Relaxed structures: SnSiO4

Shear strain was applied to SnSiO4 between [001] and [010]. The strain is the decrease of the right angle between them, in hundredths of a radian. Indices refer to the conventional cell of the ordered crystal (Cc). Only the atoms relaxed in the strained cells.

SnSiO4 (Cc), +1.5% shear strain between [001] and [010], relaxed in r2SCAN (VASP):
12
Lattice="1.9742 -2.5008 4.3988 2.0118 2.5302 4.3991 -8.8786 -0.0668 -0.0825" pbc="T T T"
Si -2.076 -0.389 1.586
Si -6.464 0.33 1.61
O -1.899 0.87 2.605
O -6.305 -0.909 2.656
O -0.357 -2.277 4.511
O -4.626 2.217 4.533
O -3.138 -1.245 6.01
O 1.303 1.235 5.96
O -5.702 -1.224 6.466
O -1.219 1.163 6.527
Sn 1.525 -0.334 7.076
Sn -2.845 0.32 7.109

SnSiO4 (Cc), +1.5% shear strain between [001] and [010], relaxed in PBEsol (VASP):
12
Lattice="1.9595 -2.5246 4.369 1.9976 2.5543 4.369 -8.995 -0.0675 -0.0001" pbc="T T T"
Si -2.113 -0.459 1.602
Si -6.563 0.401 1.663
O -1.91 0.792 2.641
O -6.373 -0.832 2.727
O -0.425 -2.336 4.504
O -4.756 2.278 4.562
O 1.244 1.166 5.905
O -3.258 -1.176 5.991
O -5.822 -1.186 6.521
O -1.275 1.119 6.536
Sn 1.466 -0.397 7.039
Sn -2.963 0.383 7.107

SnSiO4 (Cc), +3% shear strain between [001] and [010], relaxed in r2SCAN (VASP):
12
Lattice="1.9554 -2.4861 4.3986 2.0306 2.5449 4.3993 -8.8786 -0.1336 -0.0825" pbc="T T T"
Si -2.101 -0.403 1.552
Si -6.439 0.287 1.643
O -1.916 0.866 2.556
O -6.285 -0.943 2.702
O -0.445 -2.296 4.479
O -4.541 2.175 4.567
O 1.304 1.244 5.912
O -3.141 -1.262 6.056
O -5.725 -1.274 6.459
O -1.193 1.148 6.538
Sn 1.489 -0.326 7.037
Sn -2.808 0.298 7.148

SnSiO4 (Cc), +3% shear strain between [001] and [010], relaxed in PBEsol (VASP):
12
Lattice="1.9404 -2.5098 4.369 2.0166 2.5691 4.369 -8.995 -0.1349 -0.0001" pbc="T T T"
Si -2.137 -0.472 1.57
Si -6.539 0.357 1.694
O -1.926 0.788 2.595
O -6.354 -0.867 2.77
O -0.509 -2.352 4.474
O -4.674 2.236 4.593
O 1.245 1.175 5.861
O -3.261 -1.194 6.034
O -5.846 -1.238 6.514
O -1.249 1.104 6.544
Sn 1.431 -0.387 7.004
Sn -2.926 0.361 7.142

SnSiO4 (Cc), +4.5% shear strain between [001] and [010], relaxed in r2SCAN (VASP):
12
Lattice="1.9366 -2.4714 4.3984 2.0494 2.5596 4.3995 -8.8786 -0.2005 -0.0825" pbc="T T T"
Si -2.126 -0.418 1.523
Si -6.416 0.244 1.672
O -1.931 0.861 2.511
O -6.266 -0.977 2.743
O -0.527 -2.316 4.451
O -4.462 2.135 4.597
O 1.304 1.252 5.87
O -3.146 -1.279 6.097
O -5.746 -1.324 6.452
O -1.17 1.137 6.55
Sn 1.457 -0.318 7.004
Sn -2.773 0.275 7.181

SnSiO4 (Cc), +4.5% shear strain between [001] and [010], relaxed in PBEsol (VASP):
12
Lattice="1.9214 -2.4949 4.369 2.0357 2.584 4.369 -8.995 -0.2024 -0.0001" pbc="T T T"
Si -2.16 -0.488 1.541
Si -6.517 0.314 1.723
O -1.942 0.782 2.551
O -6.336 -0.901 2.809
O -0.592 -2.372 4.448
O -4.593 2.198 4.622
O 1.246 1.182 5.82
O -3.267 -1.211 6.075
O -5.87 -1.289 6.509
O -1.222 1.088 6.553
Sn 1.397 -0.379 6.972
Sn -2.891 0.339 7.175
